Relaxed structures from a DFT study of Ni on Zn's site in ZnSe (F-43m)

They can include metastable forms and reference structures, such as a clean host or a free molecule. Learned potentials proposed many of the starting structures, and made any amorphous part.

A periodic cell (NiSe27Zn26, net moment 2 μB), relaxed in r2SCAN:
54
Lattice="-8.4998 0 8.4998 0 8.4998 8.4998 -8.4998 8.4998 0" pbc="T T T"
Zn -2.816 0.011 2.818
Zn -5.667 2.836 2.833
Zn -2.826 5.647 2.829
Zn -8.495 5.692 2.82
Zn -8.489 11.323 2.84
Zn -5.637 8.481 2.864
Se -4.247 4.235 4.252
Se -7.077 7.068 4.268
Se -9.91 9.907 4.26
Zn -2.863 8.484 5.635
Zn -5.683 0.01 5.683
Zn -2.832 2.837 5.669
Zn -5.67 5.646 5.674
Zn -11.336 5.676 5.664
Zn -8.495 8.499 5.674
Se -7.089 4.221 7.092
Se -9.913 7.073 7.087
Se -4.262 7.07 7.081
Se -12.741 9.906 7.088
Se -7.082 9.915 7.085
Se -9.914 12.745 7.084
Ni -8.506 0.112 8.494
Zn -14.181 5.692 8.505
Zn -8.499 5.662 8.499
Zn -2.813 5.695 8.496
Zn -11.327 8.499 8.504
Zn -5.673 8.5 8.497
Zn -14.161 11.321 8.509
Zn -8.498 11.34 8.5
Zn -2.844 11.33 8.488
Se -9.907 4.222 9.911
Se -12.732 7.068 9.922
Se -7.085 7.074 9.915
Se -15.555 9.863 9.944
Se -9.915 9.916 9.916
Se -4.255 9.908 9.914
Se -7.08 12.744 9.919
Se -12.742 12.759 9.914
Se -9.862 15.628 9.871
Zn -5.665 5.674 11.334
Zn -8.503 8.501 11.327
Zn -11.331 11.346 11.327
Se -9.916 7.069 12.737
Se -7.086 9.908 12.744
Se -9.918 12.761 12.741
Se -12.749 15.59 12.749
Se -12.75 9.93 12.75
Se -15.585 12.76 12.757
Zn -8.501 5.696 14.186
Zn -14.172 11.347 14.169
Zn -8.513 11.331 14.154
Se -9.949 9.881 15.549
Se -12.758 12.76 15.583
Se -15.627 15.629 15.639

A periodic cell (NiSe27Zn26, charge +2), relaxed in r2SCAN:
54
Lattice="-8.4998 0 8.4998 0 8.4998 8.4998 -8.4998 8.4998 0" pbc="T T T"
Zn -2.853 0.051 2.837
Zn -2.832 5.618 2.816
Zn -8.488 5.708 2.821
Zn -8.527 11.306 2.845
Zn -5.611 8.443 2.89
Se -4.256 4.221 4.244
Se -7.082 7.059 4.277
Se -9.917 9.892 4.271
Zn -5.664 0.05 5.647
Zn -2.899 8.456 5.599
Zn -2.835 2.855 5.666
Zn -5.684 5.618 5.668
Zn -11.334 5.666 5.667
Zn -8.499 8.488 5.691
Zn -5.69 11.334 5.671
Se -7.108 4.185 7.094
Se -9.918 7.056 7.084
Se -4.29 7.066 7.068
Se -12.731 9.893 7.083
Se -7.098 9.914 7.081
Se -9.915 12.757 7.084
Ni -8.509 0.118 8.491
Zn -14.183 5.708 8.515
Zn -8.509 5.651 8.491
Zn -2.836 5.707 8.457
Zn -11.313 8.488 8.502
Zn -5.706 8.493 8.485
Zn -14.159 11.301 8.474
Zn -8.507 11.338 8.495
Zn -2.866 11.309 8.504
Se -9.845 15.694 9.832
Se -9.906 4.186 9.891
Se -12.723 7.058 9.918
Se -7.099 7.056 9.901
Se -15.58 9.742 9.926
Se -9.922 9.913 9.903
Se -4.283 9.894 9.905
Se -12.752 12.745 9.903
Se -7.099 12.762 9.902
Zn -5.686 5.666 11.313
Zn -8.515 8.493 11.293
Zn -11.332 11.334 11.31
Zn -5.685 11.357 11.317
Se -9.932 7.066 12.71
Se -12.76 9.933 12.741
Se -7.097 9.893 12.719
Se -9.928 12.748 12.729
Se -12.76 15.565 12.741
Se -15.595 12.746 12.75
Zn -8.498 11.312 14.131
Zn -8.54 5.707 14.161
Se -9.934 9.762 15.563
Se -12.77 12.748 15.575
Se -15.669 15.693 15.654

A periodic cell (NiSe27Zn26, charge +2, net moment 2 μB), relaxed in r2SCAN:
54
Lattice="-8.4998 0 8.4998 0 8.4998 8.4998 -8.4998 8.4998 0" pbc="T T T"
Zn -2.83 2.842 0.025
Zn -5.655 5.671 0.02
Zn -0.025 2.844 2.832
Zn -5.665 2.855 2.835
Zn -8.482 5.672 2.844
Zn -2.852 0.053 2.851
Se -4.249 4.246 4.251
Se -7.082 7.082 4.252
Se -9.91 9.91 4.261
Zn -5.648 0.053 5.647
Zn -8.477 2.842 5.669
Zn -2.836 2.853 5.664
Zn -11.328 5.676 5.672
Zn -5.661 5.681 5.66
Zn -0.021 5.671 5.655
Zn -8.497 8.506 5.679
Se -7.082 4.251 7.082
Se -9.916 7.075 7.085
Se -4.252 7.082 7.083
Se -12.738 9.91 7.089
Se -7.082 9.912 7.084
Se -9.913 12.743 7.086
Zn -5.667 2.845 8.473
Zn -8.499 5.683 8.499
Zn -2.845 5.671 8.477
Zn -11.321 8.506 8.503
Zn -5.679 8.507 8.497
Zn -8.499 11.337 8.5
Ni -8.494 16.932 8.504
Se -9.916 4.252 9.918
Se -12.747 7.081 9.917
Se -7.083 7.075 9.917
Se -15.644 9.858 9.853
Se -9.916 9.913 9.917
Se -4.26 9.911 9.912
Se -12.753 12.738 9.918
Se -7.085 12.745 9.915
Se -9.904 15.614 9.902
Zn -11.34 5.681 11.339
Zn -5.672 5.677 11.328
Zn -14.169 8.504 11.33
Zn -8.502 8.507 11.321
Zn -11.331 11.339 11.332
Se -9.916 7.082 12.748
Se -7.088 9.911 12.74
Se -15.581 12.737 12.746
Se -12.748 9.912 12.752
Se -9.916 12.737 12.756
Se -12.748 15.572 12.751
Zn -11.327 8.504 14.172
Zn -14.167 11.339 14.169
Se -12.743 12.737 15.584
Se -15.595 15.614 15.597
Se -9.848 9.851 15.653

A periodic cell (NiSe27Zn26, charge -2), relaxed in r2SCAN:
54
Lattice="-8.4998 0 8.4998 0 8.4998 8.4998 -8.4998 8.4998 0" pbc="T T T"
Se -4.26 4.246 4.241
Se -7.092 7.072 4.227
Se -9.931 9.909 4.235
Zn -8.508 8.496 5.635
Zn -2.837 2.834 5.664
Zn -5.685 5.678 5.665
Se -7.087 4.227 7.072
Se -9.924 7.071 7.077
Se -4.247 7.073 7.08
Se -12.765 9.909 7.069
Se -7.091 9.906 7.074
Se -9.924 12.75 7.077
Zn -8.509 5.637 8.492
Zn -11.365 8.497 8.492
Zn -5.656 8.5 8.495
Zn -8.506 11.351 8.495
Ni -8.508 16.979 8.49
Zn -14.228 11.277 8.552
Zn -11.297 14.208 8.552
Se -15.679 9.822 9.821
Se -9.858 15.645 9.839
Se -9.929 4.228 9.913
Se -12.773 7.071 9.907
Se -7.092 7.069 9.91
Se -9.926 9.906 9.91
Se -4.247 9.91 9.915
Se -12.763 12.734 9.901
Se -7.091 12.759 9.91
Zn -11.335 5.678 11.317
Zn -8.507 8.5 11.346
Zn -14.227 8.569 11.272
Zn -16.949 11.276 11.272
Zn -11.359 11.339 11.341
Zn -5.685 11.332 11.317
Zn -14.168 14.144 11.333
Zn -8.575 14.211 11.28
Zn -11.298 16.941 11.282
Se -12.757 9.893 12.744
Se -15.6 12.734 12.736
Se -9.919 12.733 12.748
Se -12.758 15.57 12.742
Se -9.92 7.073 12.754
Se -7.086 9.909 12.755
Zn -14.16 11.339 14.14
Zn -11.35 14.145 14.15
Zn -11.29 8.563 14.21
Zn -8.576 11.277 14.213
Zn -16.948 14.207 14.203
Zn -14.219 16.94 14.203
Se -12.753 12.733 15.582
Se -15.661 15.645 15.642
Se -9.837 9.817 15.664
Zn -11.288 11.278 16.925
Zn -14.22 14.21 16.925

A periodic cell (NiSe27Zn26, charge -1, net moment 1 μB), relaxed in r2SCAN:
54
Lattice="-8.4998 0 8.4998 0 8.4998 8.4998 -8.4998 8.4998 0" pbc="T T T"
Se -4.244 4.237 4.247
Se -7.076 7.073 4.24
Se -9.906 9.911 4.236
Zn -5.664 5.672 5.665
Zn -8.493 8.5 5.65
Zn -11.334 11.317 5.663
Se -7.076 4.241 7.08
Se -9.912 7.079 7.081
Se -4.236 7.073 7.078
Se -12.761 9.907 7.087
Se -7.074 9.908 7.078
Se -9.915 12.731 7.073
Ni -8.491 0.035 8.498
Zn -8.496 5.66 8.497
Zn -11.343 8.5 8.499
Zn -5.648 8.501 8.494
Zn -14.19 11.322 8.541
Zn -8.495 11.339 8.496
Zn -11.295 14.189 8.518
Se -9.913 4.243 9.917
Se -12.754 7.073 9.913
Se -7.077 7.079 9.914
Se -15.603 9.883 9.895
Se -9.914 9.909 9.916
Se -4.231 9.91 9.91
Se -7.071 12.732 9.918
Se -12.74 12.754 9.914
Se -9.853 15.6 9.859
Zn -11.329 5.674 11.327
Zn -14.183 8.539 11.308
Zn -8.499 8.5 11.342
Zn -16.954 11.325 11.305
Zn -11.338 11.343 11.338
Zn -5.662 11.318 11.332
Zn -14.154 14.17 11.337
Zn -8.518 14.187 11.299
Zn -11.285 16.971 11.288
Se -12.743 9.911 12.749
Se -9.912 12.753 12.744
Se -12.743 15.594 12.746
Se -9.912 7.072 12.754
Se -7.084 9.908 12.761
Se -15.577 12.753 12.751
Zn -11.303 8.539 14.185
Zn -14.153 11.344 14.156
Zn -8.54 11.322 14.189
Zn -16.971 14.188 14.191
Zn -11.338 14.168 14.155
Zn -14.207 16.966 14.205
Se -9.884 9.879 15.605
Se -12.745 12.751 15.582
Se -15.637 15.598 15.636
Zn -11.298 11.32 16.954
Zn -14.193 14.188 16.969

A periodic cell (NiSe27Zn26, charge +1, net moment 3 μB), relaxed in r2SCAN:
54
Lattice="-8.4998 0 8.4998 0 8.4998 8.4998 -8.4998 8.4998 0" pbc="T T T"
Zn -2.83 2.84 0.024
Zn -5.654 5.668 0.02
Zn -0.024 2.842 2.832
Zn -5.667 2.852 2.833
Zn -8.482 5.669 2.846
Zn -2.84 5.673 2.84
Zn -5.668 8.497 2.832
Zn -2.852 0.05 2.851
Se -4.249 4.245 4.251
Se -7.083 7.085 4.255
Se -9.911 9.914 4.262
Zn -5.648 0.05 5.648
Zn -8.479 2.84 5.669
Zn -2.834 2.851 5.665
Zn -11.327 5.675 5.673
Zn -5.661 5.673 5.659
Zn -0.021 5.669 5.653
Zn -8.498 8.502 5.679
Zn -2.829 8.497 5.67
Zn -5.669 11.334 5.67
Se -7.082 4.255 7.083
Se -9.915 7.079 7.085
Se -4.256 7.085 7.085
Se -12.737 9.914 7.088
Se -7.083 9.915 7.084
Se -9.909 12.747 7.089
Zn -5.667 2.842 8.474
Zn -8.499 5.679 8.499
Zn -2.846 5.669 8.476
Zn -11.32 8.503 8.501
Zn -5.68 8.504 8.499
Zn -8.499 11.329 8.501
Ni -8.495 16.932 8.504
Se -9.916 4.255 9.918
Se -12.743 7.085 9.916
Se -7.083 7.079 9.917
Se -15.641 9.865 9.856
Se -9.916 9.914 9.917
Se -4.26 9.915 9.914
Se -12.753 12.742 9.919
Se -7.088 12.749 9.912
Se -9.908 15.615 9.906
Zn -5.673 5.676 11.326
Zn -8.501 8.504 11.32
Zn -11.33 11.334 11.33
Se -9.914 7.086 12.745
Se -7.086 9.915 12.741
Se -15.58 12.742 12.746
Se -12.748 9.917 12.752
Se -9.919 12.741 12.756
Se -12.748 15.575 12.751
Se -12.742 12.741 15.582
Se -15.59 15.614 15.593
Se -9.851 9.858 15.65

A periodic cell (NiSe64Zn63, net moment 2 μB), relaxed in r2SCAN:
128
Lattice="-11.333 0 11.333 0 11.333 11.333 -11.333 11.333 0" pbc="T T T"
Zn -2.805 -0.001 2.807
Zn -8.503 5.673 2.83
Zn -2.826 5.651 2.828
Zn -11.332 8.534 2.814
Zn -5.66 8.492 2.834
Zn -8.469 11.323 2.865
Se -12.743 12.744 4.247
Se -4.248 4.241 4.25
Se -7.081 7.077 4.253
Se -9.907 9.911 4.258
Zn -5.667 0.002 5.667
Zn -11.336 5.676 5.66
Zn -5.666 5.662 5.667
Zn -14.163 8.508 5.664
Zn -8.499 8.492 5.673
Zn -2.832 8.493 5.663
Zn -11.327 11.332 5.667
Zn -5.668 11.328 5.665
Zn -14.161 14.165 5.666
Se -7.083 4.241 7.085
Se -9.915 7.072 7.091
Se -4.25 7.078 7.084
Se -12.745 9.916 7.087
Se -7.082 9.909 7.085
Se -15.581 12.749 7.085
Se -9.914 12.748 7.084
Se -12.749 15.583 7.085
Zn -8.527 -0.001 8.527
Zn -14.169 5.672 8.497
Zn -8.506 5.651 8.507
Zn -17.002 8.508 8.504
Zn -11.332 8.498 8.502
Zn -5.67 8.493 8.501
Zn -14.165 11.335 8.502
Zn -8.498 11.333 8.499
Zn -2.867 11.328 8.466
Zn -17 14.165 8.505
Zn -11.331 14.169 8.501
Zn -14.161 17.007 8.505
Se -9.922 4.222 9.921
Se -12.746 7.075 9.92
Se -7.089 7.073 9.917
Se -15.579 9.916 9.922
Se -9.915 9.914 9.916
Se -4.252 9.913 9.909
Se -18.419 12.744 9.922
Se -12.748 12.75 9.918
Se -7.082 12.749 9.916
Se -15.581 15.583 9.917
Se -9.918 15.585 9.919
Se -12.747 18.428 9.919
Ni -11.342 0.124 11.323
Zn -17.007 5.676 11.33
Zn -11.333 5.654 11.333
Zn -5.661 5.674 11.337
Zn -19.852 8.534 11.335
Zn -14.164 8.498 11.334
Zn -8.501 8.498 11.332
Zn -2.808 8.538 11.336
Zn -17 11.332 11.339
Zn -11.333 11.335 11.333
Zn -5.665 11.334 11.328
Zn -19.839 14.147 11.349
Zn -14.166 14.169 11.335
Zn -8.5 14.17 11.332
Zn -11.332 17.012 11.334
Se -12.745 4.222 12.745
Se -9.919 7.076 12.747
Se -7.085 9.918 12.745
Se -4.245 12.745 12.745
Se -9.917 12.75 12.749
Se -12.747 15.585 12.748
Se -15.569 18.434 12.745
Se -12.679 21.308 12.69
Se -15.575 7.072 12.751
Se -18.409 9.911 12.761
Se -12.75 9.914 12.751
Se -21.227 12.69 12.774
Se -15.582 12.748 12.752
Se -18.418 15.58 12.75
Se -7.083 15.583 12.751
Se -9.916 18.426 12.751
Zn -8.499 5.671 14.167
Zn -11.334 8.498 14.165
Zn -5.665 8.508 14.162
Zn -14.167 11.333 14.168
Zn -8.501 11.336 14.165
Zn -22.65 14.148 14.162
Zn -16.997 14.171 14.168
Zn -11.334 14.17 14.166
Zn -5.665 14.165 14.162
Zn -14.162 17.012 14.162
Se -12.749 7.073 15.578
Se -15.581 9.909 15.585
Se -9.92 9.918 15.581
Se -12.751 12.749 15.584
Se -7.084 12.749 15.582
Se -18.403 12.754 15.596
Se -21.248 15.581 15.582
Se -15.58 15.592 15.578
Se -9.916 15.583 15.583
Se -18.414 18.421 15.584
Se -12.744 18.433 15.571
Se -15.571 21.256 15.571
Zn -11.329 5.674 17.006
Zn -8.503 8.508 17.001
Zn -11.338 11.334 17
Zn -19.831 14.171 17.003
Zn -14.169 14.172 16.995
Zn -8.505 14.165 17.001
Zn -17 17.006 17
Se -12.757 9.914 18.414
Se -9.921 12.745 18.421
Se -15.599 12.756 18.4
Se -18.42 15.592 18.42
Se -12.751 15.585 18.413
Se -21.254 18.434 18.43
Se -15.584 18.423 18.415
Se -18.428 21.256 18.428
Zn -17.003 14.172 19.83
Zn -11.351 14.155 19.831
Zn -19.837 17.012 19.838
Zn -11.331 8.538 19.857
Se -12.782 12.711 21.216
Se -15.586 15.585 21.248
Se -18.429 18.434 21.255
Se -21.309 21.307 21.319
Zn -14.168 14.155 22.648

A periodic cell (NiSe64Zn63, charge -1, net moment 1 μB), relaxed in r2SCAN:
128
Lattice="-11.333 0 11.333 0 11.333 11.333 -11.333 11.333 0" pbc="T T T"
Se -4.248 4.246 4.248
Se -7.083 7.08 4.25
Se -9.915 9.913 4.238
Se -12.743 12.75 4.232
Zn -11.331 11.334 5.641
Zn -5.667 5.665 5.666
Zn -8.508 8.51 5.657
Zn -14.158 14.153 5.652
Se -7.085 4.246 7.085
Se -9.916 7.081 7.082
Se -4.25 7.08 7.083
Se -12.748 9.918 7.077
Se -7.08 9.914 7.08
Se -15.585 12.746 7.082
Se -9.916 12.747 7.077
Se -12.75 15.578 7.077
Zn -8.509 5.66 8.508
Zn -11.336 8.5 8.495
Zn -5.657 8.51 8.507
Zn -14.169 11.331 8.497
Zn -8.495 11.337 8.495
Zn -17.017 14.152 8.509
Zn -11.329 14.169 8.495
Zn -14.163 17 8.503
Se -9.918 4.242 9.918
Se -12.749 7.082 9.917
Se -7.081 7.081 9.916
Se -15.589 9.918 9.918
Se -9.915 9.916 9.915
Se -4.236 9.913 9.915
Se -18.438 12.748 9.924
Se -12.75 12.749 9.916
Se -7.076 12.747 9.916
Se -15.59 15.577 9.916
Se -9.915 15.583 9.915
Se -12.754 18.41 9.911
Ni -11.325 0.053 11.326
Zn -11.333 5.654 11.333
Zn -14.171 8.5 11.331
Zn -8.496 8.5 11.335
Zn -17.026 11.334 11.335
Zn -11.333 11.334 11.333
Zn -5.64 11.334 11.33
Zn -14.171 14.169 11.336
Zn -8.495 14.169 11.329
Zn -16.997 17.004 11.341
Zn -11.333 17.015 11.332
Zn -19.869 14.148 11.377
Zn -14.126 19.864 11.358
Se -12.748 4.244 12.749
Se -9.916 7.083 12.749
Se -7.076 9.918 12.747
Se -21.275 12.724 12.735
Se -15.589 12.746 12.75
Se -9.916 12.749 12.75
Se -4.23 12.749 12.743
Se -15.576 18.422 12.745
Se -12.681 21.279 12.684
Se -15.585 7.081 12.75
Se -18.43 9.913 12.75
Se -12.751 9.916 12.751
Se -18.415 15.586 12.751
Se -12.751 15.583 12.75
Se -7.077 15.577 12.75
Se -9.912 18.41 12.754
Zn -19.859 11.371 14.141
Zn -22.625 14.155 14.138
Zn -11.358 19.861 14.128
Zn -14.111 22.632 14.112
Zn -14.159 5.66 14.157
Zn -17.011 8.51 14.158
Zn -11.331 8.5 14.17
Zn -14.172 11.337 14.171
Zn -8.497 11.331 14.168
Zn -17.007 14.171 14.17
Zn -11.337 14.169 14.17
Zn -5.652 14.153 14.156
Zn -19.829 17.001 14.17
Zn -14.168 17.01 14.168
Zn -8.504 17 14.162
Zn -16.989 19.835 14.166
Se -12.751 7.081 15.585
Se -15.587 9.914 15.585
Se -9.918 9.918 15.588
Se -18.415 12.75 15.585
Se -12.75 12.747 15.588
Se -7.081 12.746 15.585
Se -21.246 15.589 15.587
Se -15.583 15.585 15.583
Se -9.916 15.578 15.589
Se -18.413 18.423 15.585
Se -12.746 18.42 15.578
Se -15.569 21.257 15.57
Zn -14.16 8.51 17.008
Zn -16.999 11.346 17
Zn -11.335 11.334 17.023
Zn -19.828 14.171 16.993
Zn -14.171 14.171 17.006
Zn -8.51 14.153 17.014
Zn -22.659 17.004 17.002
Zn -16.999 17.004 16.999
Zn -11.341 17.003 16.997
Zn -19.832 19.834 17.009
Zn -14.166 19.835 16.989
Zn -16.999 22.656 16.999
Se -12.751 9.912 18.427
Se -15.583 12.75 18.415
Se -9.923 12.749 18.436
Se -18.415 15.585 18.416
Se -12.751 15.586 18.415
Se -21.252 18.418 18.419
Se -15.584 18.422 18.414
Se -18.428 21.256 18.428
Zn -16.992 14.171 19.828
Zn -19.83 17.009 19.83
Zn -14.17 17 19.829
Zn -17.01 19.834 19.832
Zn -14.139 11.371 19.857
Zn -11.377 14.149 19.866
Zn -22.642 19.858 19.865
Zn -19.888 22.629 19.885
Se -15.585 15.587 21.248
Se -12.73 12.722 21.273
Se -18.42 18.419 21.252
Se -21.312 21.268 21.308
Zn -14.134 14.152 22.624
Zn -19.869 19.859 22.639
Zn -17.002 17.003 22.658

A periodic cell (NiSe64Zn63, charge +1, net moment 3 μB), relaxed in r2SCAN:
128
Lattice="-11.333 0 11.333 0 11.333 11.333 -11.333 11.333 0" pbc="T T T"
Zn -2.823 2.827 0.016
Zn -8.496 8.506 0.014
Zn -2.845 0.03 2.843
Zn -5.676 2.846 2.836
Zn -0.016 2.829 2.824
Zn -8.497 5.67 2.837
Zn -11.321 8.507 2.836
Zn -8.509 11.329 2.824
Se -4.247 4.248 4.248
Se -7.083 7.085 4.25
Se -9.917 9.919 4.25
Se -12.748 12.748 4.253
Zn -5.667 0.005 5.666
Zn -8.498 2.846 5.658
Zn -2.836 2.846 5.675
Zn -11.338 5.667 5.672
Zn -5.667 5.672 5.666
Zn -14.16 8.505 5.677
Zn -8.496 8.503 5.67
Zn -11.332 11.334 5.678
Zn -8.502 14.164 5.672
Se -7.085 4.249 7.086
Se -9.921 7.084 7.082
Se -4.249 7.085 7.084
Se -12.747 9.918 7.088
Se -7.083 9.923 7.082
Se -15.582 12.745 7.084
Se -9.918 12.748 7.086
Se -12.742 15.586 7.085
Zn -8.489 0.03 8.488
Zn -11.319 2.827 8.51
Zn -5.658 2.846 8.496
Zn -14.162 5.674 8.504
Zn -8.497 5.679 8.495
Zn -2.836 5.67 8.496
Zn -16.989 8.505 8.506
Zn -11.331 8.506 8.504
Zn -5.672 8.503 8.494
Zn -0.014 8.507 8.495
Zn -14.161 11.338 8.504
Zn -8.503 11.335 8.503
Zn -2.824 11.329 8.51
Zn -11.334 14.166 8.503
Zn -5.672 14.164 8.502
Zn -8.503 16.995 8.504
Se -9.918 4.25 9.918
Se -12.748 7.086 9.918
Se -7.082 7.084 9.92
Se -15.577 9.918 9.919
Se -9.917 9.918 9.918
Se -4.25 9.919 9.917
Se -18.411 12.748 9.918
Se -12.748 12.749 9.918
Se -7.086 12.748 9.919
Se -15.581 15.586 9.924
Se -9.919 15.581 9.92
Se -12.747 18.422 9.919
Zn -8.509 2.829 11.315
Zn -16.994 5.666 11.329
Zn -11.334 5.682 11.333
Zn -5.672 5.667 11.336
Zn -14.162 8.506 11.336
Zn -8.505 8.506 11.33
Zn -2.838 8.506 11.318
Zn -16.988 11.333 11.335
Zn -11.333 11.337 11.333
Zn -5.679 11.334 11.332
Zn -14.163 14.166 11.332
Zn -8.503 14.167 11.334
Zn -11.333 16.997 11.333
Ni -11.33 22.614 11.336
Se -12.748 4.25 12.748
Se -15.584 7.084 12.746
Se -9.918 7.086 12.749
Se -18.416 9.919 12.75
Se -12.748 9.918 12.749
Se -7.088 9.918 12.747
Se -21.309 12.69 12.689
Se -15.58 12.747 12.748
Se -9.918 12.75 12.748
Se -4.254 12.749 12.749
Se -12.746 15.582 12.747
Se -7.085 15.586 12.743
Se -9.919 18.422 12.748
Se -12.725 21.293 12.723
Se -18.433 15.564 12.754
Se -15.574 18.423 12.755
Zn -14.17 5.678 14.169
Zn -8.504 5.675 14.162
Zn -16.995 8.503 14.171
Zn -11.336 8.506 14.162
Zn -5.677 8.506 14.16
Zn -14.163 11.335 14.164
Zn -8.505 11.339 14.161
Zn -16.994 14.164 14.164
Zn -11.332 14.167 14.163
Zn -14.162 16.995 14.163
Se -12.746 7.084 15.584
Se -15.583 9.922 15.583
Se -9.919 9.918 15.578
Se -12.747 12.748 15.581
Se -7.083 12.745 15.583
Se -18.431 12.751 15.568
Se -21.245 15.564 15.567
Se -15.584 15.583 15.584
Se -9.924 15.586 15.582
Se -18.415 18.414 15.584
Se -12.753 18.424 15.575
Se -15.576 21.24 15.577
Zn -11.329 5.667 16.994
Zn -14.171 8.503 16.995
Zn -8.506 8.506 16.989
Zn -16.999 11.343 17
Zn -11.335 11.334 16.988
Zn -14.164 14.164 16.994
Zn -17 17.002 17
Se -12.749 9.919 18.417
Se -9.918 12.749 18.412
Se -15.567 12.752 18.432
Se -18.415 15.583 18.416
Se -12.753 15.563 18.434
Se -21.244 18.423 18.425
Se -15.584 18.414 18.416
Se -18.422 21.24 18.422
Se -15.565 15.563 21.246
Se -18.424 18.423 21.246
Se -12.686 12.686 21.314
Se -21.274 21.293 21.276

A periodic cell (NiSe27Zn26, charge +1, net moment 3 μB), relaxed in HSE06:
54
Lattice="-8.4998 0 8.4998 0 8.4998 8.4998 -8.4998 8.4998 0" pbc="T T T"
Zn -5.679 2.868 2.822
Zn -2.861 0.053 2.86
Zn -8.507 5.676 2.853
Se -4.25 4.244 4.25
Se -7.083 7.086 4.25
Se -9.917 9.92 4.264
Zn -5.639 0.053 5.639
Zn -8.494 2.825 5.69
Zn -2.822 2.869 5.677
Zn -11.326 5.67 5.674
Zn -5.663 5.683 5.661
Zn -8.498 8.505 5.673
Se -7.08 4.252 7.081
Se -9.915 7.079 7.084
Se -4.251 7.086 7.084
Se -12.734 9.921 7.082
Se -7.083 9.916 7.084
Se -9.902 12.773 7.097
Zn -11.31 2.825 8.508
Zn -5.688 2.827 8.491
Zn -14.146 5.676 8.494
Zn -8.5 5.676 8.499
Zn -2.852 5.677 8.504
Zn -11.327 8.505 8.502
Zn -5.674 8.505 8.498
Zn -8.499 11.339 8.5
Ni -8.496 16.885 8.502
Se -9.918 4.252 9.92
Se -12.747 7.085 9.917
Se -7.082 7.078 9.917
Se -15.637 9.86 9.861
Se -9.915 9.916 9.917
Se -4.263 9.92 9.918
Se -12.767 12.727 9.914
Se -7.095 12.774 9.905
Se -9.953 15.593 9.954
Zn -8.508 2.827 11.312
Zn -11.337 5.683 11.338
Zn -5.673 5.671 11.326
Zn -14.18 8.521 11.319
Zn -8.501 8.505 11.326
Zn -11.334 11.337 11.335
Se -7.082 9.92 12.737
Se -15.584 12.727 12.732
Se -9.914 7.086 12.75
Se -12.748 9.911 12.751
Se -9.913 12.727 12.769
Se -12.748 15.574 12.75
Zn -8.493 5.677 14.147
Zn -11.318 8.521 14.182
Zn -14.164 11.337 14.165
Se -15.543 15.591 15.546
Se -9.859 9.857 15.642
Se -12.73 12.727 15.587

A periodic cell (NiSe27Zn26, net moment 2 μB), relaxed in HSE06:
54
Lattice="-8.4998 0 8.4998 0 8.4998 8.4998 -8.4998 8.4998 0" pbc="T T T"
Zn -2.817 0.001 2.818
Zn -2.821 5.644 2.827
Zn -8.5 5.694 2.816
Zn -5.638 8.478 2.862
Se -4.247 4.235 4.252
Se -7.075 7.066 4.262
Se -9.911 9.908 4.251
Zn -2.865 8.483 5.635
Zn -5.682 0.001 5.683
Zn -5.673 5.644 5.678
Zn -11.337 5.675 5.663
Zn -8.496 8.498 5.669
Zn -11.327 11.333 5.671
Se -7.089 4.216 7.091
Se -9.912 7.073 7.087
Se -4.255 7.069 7.08
Se -12.748 9.909 7.088
Se -7.082 9.914 7.085
Se -9.914 12.753 7.085
Ni -8.506 0.111 8.494
Zn -14.183 5.694 8.501
Zn -8.5 5.656 8.5
Zn -2.812 5.695 8.503
Zn -11.33 8.498 8.503
Zn -5.667 8.5 8.497
Zn -14.161 11.323 8.516
Zn -8.499 11.341 8.501
Se -9.908 4.214 9.91
Se -12.737 7.067 9.925
Se -7.085 7.075 9.913
Se -9.915 9.914 9.918
Se -4.246 9.909 9.914
Se -12.742 12.76 9.912
Se -7.081 12.751 9.919
Se -9.865 15.629 9.873
Se -15.55 9.874 9.951
Zn -5.664 5.674 11.335
Zn -8.502 8.499 11.331
Zn -16.982 11.325 11.34
Zn -11.331 11.347 11.327
Zn -5.668 11.332 11.33
Se -9.92 7.071 12.744
Se -12.751 9.928 12.747
Se -9.914 12.763 12.738
Se -7.086 9.909 12.752
Se -15.584 12.76 12.759
Se -12.75 15.592 12.75
Zn -8.496 5.696 14.186
Zn -14.17 11.346 14.169
Zn -8.517 11.332 14.154
Se -9.957 9.892 15.541
Se -12.761 12.764 15.586
Se -15.626 15.629 15.635
Zn -11.345 11.331 16.982

A periodic cell (NiSe27Zn26, charge -1, net moment 1 μB), relaxed in HSE06:
54
Lattice="-8.4998 0 8.4998 0 8.4998 8.4998 -8.4998 8.4998 0" pbc="T T T"
Se -4.247 4.24 4.248
Se -7.074 7.072 4.237
Se -9.911 9.908 4.237
Zn -8.492 8.499 5.647
Zn -5.667 5.671 5.669
Zn -11.33 11.32 5.664
Se -7.079 4.235 7.082
Se -9.913 7.081 7.078
Se -4.232 7.073 7.077
Se -12.76 9.909 7.081
Se -7.074 9.908 7.077
Se -9.917 12.739 7.078
Ni -8.474 0.043 8.479
Zn -8.495 5.662 8.496
Zn -11.345 8.5 8.498
Zn -5.645 8.499 8.493
Zn -14.19 11.315 8.539
Zn -8.495 11.339 8.496
Zn -11.296 14.194 8.526
Se -9.909 4.239 9.913
Se -12.754 7.074 9.919
Se -7.075 7.081 9.915
Se -15.601 9.901 9.917
Se -9.916 9.909 9.918
Se -4.231 9.907 9.913
Se -12.742 12.75 9.908
Se -7.076 12.739 9.92
Se -9.862 15.612 9.867
Zn -11.326 5.669 11.325
Zn -14.183 8.537 11.309
Zn -8.498 8.5 11.345
Zn -16.961 11.327 11.315
Zn -11.338 11.343 11.339
Zn -5.662 11.319 11.328
Zn -14.15 14.17 11.338
Zn -8.525 14.193 11.298
Zn -11.289 16.965 11.292
Se -12.743 9.906 12.747
Se -9.905 12.749 12.746
Se -15.574 12.751 12.748
Se -12.745 15.597 12.749
Se -9.917 7.072 12.754
Se -7.079 9.91 12.761
Zn -11.305 8.537 14.184
Zn -14.151 11.341 14.154
Zn -8.539 11.314 14.19
Zn -16.972 14.182 14.183
Zn -11.337 14.168 14.152
Zn -14.205 16.96 14.204
Se -9.908 9.898 15.604
Se -12.744 12.75 15.58
Se -15.614 15.57 15.614
Zn -11.309 11.324 16.961
Zn -14.185 14.183 16.972
